Relaxed structures: YCu2As2

One point defect at a time was put into YCu2As2: As vacancy; Y vacancy. The perfect cell has 30 atoms. Its lattice was held, and the atoms relaxed.

YCu2As2 (P-3m1), relaxed in r2SCAN:
{"group": "P-3m1", "cell": {"a": 4.051, "c": 6.538}, "sites": [["As", "2d", "1/3", "2/3", 0.7364], ["Cu", "2d", "1/3", "2/3", 0.3591], ["Y", "1a", 0, 0, 0]]}

YCu2As2 (P-3m1), relaxed in r2SCAN+rVV10:
{"group": "P-3m1", "cell": {"a": 4.034, "c": 6.514}, "sites": [["As", "2d", "1/3", "2/3", 0.7364], ["Cu", "2d", "1/3", "2/3", 0.3594], ["Y", "1a", 0, 0, 0]]}

A neutral As vacancy in YCu2As2 (P-3m1), 30-atom cell, relaxed in r2SCAN:
{"group": "P31m", "cell": {"a": 7.017, "c": 13.076}, "sites": [["As", "1a", 0, 0, 0.1304], ["As", "2b", "1/3", "2/3", 0.1298], ["As", "2b", "1/3", "2/3", 0.6184], ["As", "3c", 0, 0.6695, 0.8704], ["As", "3c", 0, 0.6696, 0.3662], ["Cu", "1a", 0, 0, 0.322], ["Cu", "1a", 0, 0, 0.8497], ["Cu", "2b", "1/3", "2/3", 0.3141], ["Cu", "2b", "1/3", "2/3", 0.8192], ["Cu", "3c", 0, 0.5633, 0.6999], ["Cu", "3c", 0, 0.6674, 0.1768], ["Y", "3c", 0, 0.3376, 0.0018], ["Y", "3c", 0, 0.3503, 0.486]]}

A neutral As vacancy in YCu2As2 (P-3m1), 30-atom cell, relaxed in PBEsol:
{"group": "P31m", "cell": {"a": 6.973, "c": 12.857}, "sites": [["As", "1a", 0, 0, 0.1308], ["As", "2b", "1/3", "2/3", 0.1301], ["As", "2b", "1/3", "2/3", 0.6176], ["As", "3c", 0, 0.6684, 0.3657], ["As", "3c", 0, 0.6697, 0.8709], ["Cu", "1a", 0, 0, 0.3243], ["Cu", "1a", 0, 0, 0.8505], ["Cu", "2b", "1/3", "2/3", 0.3166], ["Cu", "2b", "1/3", "2/3", 0.8201], ["Cu", "3c", 0, 0.5699, 0.6978], ["Cu", "3c", 0, 0.6672, 0.1747], ["Y", "3c", 0, 0.3379, 0.0015], ["Y", "3c", 0, 0.347, 0.4873]]}

A neutral Y vacancy in YCu2As2 (P-3m1), 30-atom cell, relaxed in r2SCAN:
{"group": "P-31m", "cell": {"a": 7.017, "c": 13.076}, "sites": [["As", "6k", 0, 0.3333, 0.8675], ["As", "6k", 0, 0.3354, 0.3677], ["Cu", "6k", 0, 0.3299, 0.1797], ["Cu", "6k", 0, 0.3302, 0.6811], ["Y", "1b", 0, 0, 0.5], ["Y", "2c", "1/3", "2/3", 0], ["Y", "2d", "1/3", "2/3", 0.5]]}

A neutral Y vacancy in YCu2As2 (P-3m1), 30-atom cell, relaxed in PBEsol:
{"group": "P-31m", "cell": {"a": 6.973, "c": 12.857}, "sites": [["As", "6k", 0, 0.329, 0.8688], ["As", "6k", 0, 0.3355, 0.3669], ["Cu", "6k", 0, 0.3305, 0.6793], ["Cu", "6k", 0, 0.3343, 0.1769], ["Y", "1b", 0, 0, 0.5], ["Y", "2c", "1/3", "2/3", 0], ["Y", "2d", "1/3", "2/3", 0.5]]}

A neutral Y vacancy in YCu2As2 (P-3m1), 30-atom cell, relaxed in r2SCAN+rVV10:
{"group": "P-31m", "cell": {"a": 6.987, "c": 13.028}, "sites": [["As", "6k", 0, 0.3316, 0.8681], ["As", "6k", 0, 0.3355, 0.3675], ["Cu", "6k", 0, 0.3302, 0.6815], ["Cu", "6k", 0, 0.3313, 0.1797], ["Y", "1b", 0, 0, 0.5], ["Y", "2c", "1/3", "2/3", 0], ["Y", "2d", "1/3", "2/3", 0.5]]}
